Computed properties of LiNiO6I (P312)

The starting structure is that of NaNiO6I (P312), with Na replaced by Li.

How was it computed?
We optimised the atoms and lattice with plane-wave PBE in VASP, keeping the symmetry. For comparison we relaxed it with the machine-learned potential PET-MAD-S 1.6.

Computing times, on virtual CPUs of a shared server
Method | k-points | One run
PBE (VASP) | 6×6×6 | 92 s on 1 CPU
PET-MAD-S 1.6 | n/a | under 1 s on 1 CPU
One run is the wall time to compute the 9-atom cell from scratch, at fixed geometry with those k-points, plus any analysis of its bands, orbitals and charges, which differs between methods.

The properties listed below are for a state with no moment on Ni. Spin-orbit coupling is left out of the properties listed below, though the crystal holds I. The formation energy's elemental references include the I2 molecule. In PBE, the conduction edge lies off the points of symmetry and was only roughly located, which at times puts the electron mass 10% or more off.

What does the calculation predict?
Band gap (eV): PBE gives 1.10
Formation energy (eV/atom): PBE gives −0.754
Volume per atom (Å³): PBE gives 11.46, PET-MAD-S 1.6 gives 10.88
Bulk modulus (GPa): PBE gives 65, PET-MAD-S 1.6 gives 74
Harmonic-mean electron mass (m_e): PBE gives 2.687
Shear modulus (GPa): PBE gives 29, PET-MAD-S 1.6 gives 39

In PBE the gap is indirect; the valence edge is mainly O p and Ni d; the conduction edge is mainly Ni d and O p.

What is known of its stability?
At 0 K, PBE finds no imaginary vibration at the zone centre.

Where are the atoms?
The crystal is trigonal (P312). Its primitive cell in fractional coordinates:
a, b, c = 4.969, 4.969, 4.825 Å; α, β, γ = 90°, 90°, 120°
Li 0.3333 0.6667 0
O 0.3365 0.0345 0.7195
O 0.9655 0.6635 0.2805
O 0.3365 0.302 0.2805
O 0.698 0.0345 0.2805
O 0.9655 0.302 0.7195
O 0.698 0.6635 0.7195
Ni 0.6667 0.3333 0.5
I 0 0 0.5

Li has 6 O at 2.27 Å; Ni has 6 O at 1.89 Å; I has 6 O at 1.91 Å.